Computed properties of Ti2Ag5Au (Cmmm)

This crystal was modelled from TiAu3 (I4/mmm) by replacing 83.3% of the Au by Ag in an ordered pattern.

Method
r2SCAN: meta-GGA DFT, gave the structure
HSE06: hybrid DFT, relaxed for itself
PBEsol: plane-wave DFT, relaxed for itself
SevenNet-l3i5: machine-learned potential, relaxed for itself

Computing times, on virtual CPUs of a shared AMD EPYC server
Method | k-points | One run
r2SCAN | 8×8×7 | 99 s on 2 CPUs
PBEsol | 8×8×7 | 1.8 min on 1 CPU
HSE06 | 7×7×6 | 1.7 min on 16 CPUs
SevenNet-l3i5 | n/a | under 1 s on 1 CPU
PBEsol+DMFT (w2dynamics) | 8×8×6 | not given
One run is the wall time to compute the 8-atom cell from scratch, at fixed geometry with those k-points, plus any analysis of its bands, orbitals and charges, which differs between methods. DMFT's k-points and times are for primitive cells, which can have fewer atoms, and one run covers its bands and all the iterations of its loop.

r2SCAN tends to overstate a metal's moments. HSE06 tends to make a metal's bands too wide and its moments too large, so a GGA is often nearer to measurement. The density of states is a broadened average over interpolated bands, and can be 20% or more from the value at the Fermi level itself. The spins were started parallel, and another order may lie lower.

Structure
Orthorhombic, Cmmm (No. 65), with a = 5.766 Å, b = 8.163 Å, c = 5.786 Å
Ti 2a (0, 0, 0), 2c (0, 1/2, 1/2)
Ag 2b (0, 1/2, 0), 8m (1/4, 1/4, 0.248)
Au 2d (0, 0, 1/2)

Properties
Property | Method and value
Formation energy (eV/atom) | r2SCAN gives 0.024, PBEsol gives −0.013, SevenNet-l3i5 gives 0.007
Spin moment per atom (μB) | r2SCAN gives 0.27, HSE06 gives 0.40, PBEsol gives 0.12
Volume per atom (Å³) | r2SCAN gives 17.02, PBEsol gives 16.43, SevenNet-l3i5 gives 17.60
Bulk modulus (GPa) | PBEsol gives 139, SevenNet-l3i5 gives 115
Density of states within 0.4 eV of E_F (states/eV per atom) | r2SCAN gives 0.67, HSE06 gives 0.31, PBEsol gives 0.85
Shear modulus (GPa) | PBEsol gives 48, SevenNet-l3i5 gives 35
Debye temperature from elasticity (K) | PBEsol gives 281, SevenNet-l3i5 gives 242

It has no band gap in r2SCAN, and the states at the Fermi level are mainly Ti d. It has none in HSE06 either. Dynamical mean-field theory (PBEsol+DMFT in w2dynamics; U = 3.7 eV and J = 0.57 eV on Ti d) describes the paramagnet at 600 K. Such results depend on U and J. The paramagnet is a metal whose quasiparticles are damped, so its mass enhancement is rough. It has a mass enhancement of 1.7 and unscreened d moments of up to 0.9 μB.

Stability
At 0 K, r2SCAN finds no imaginary vibration at the zone centre. In r2SCAN it is unstable against its elements.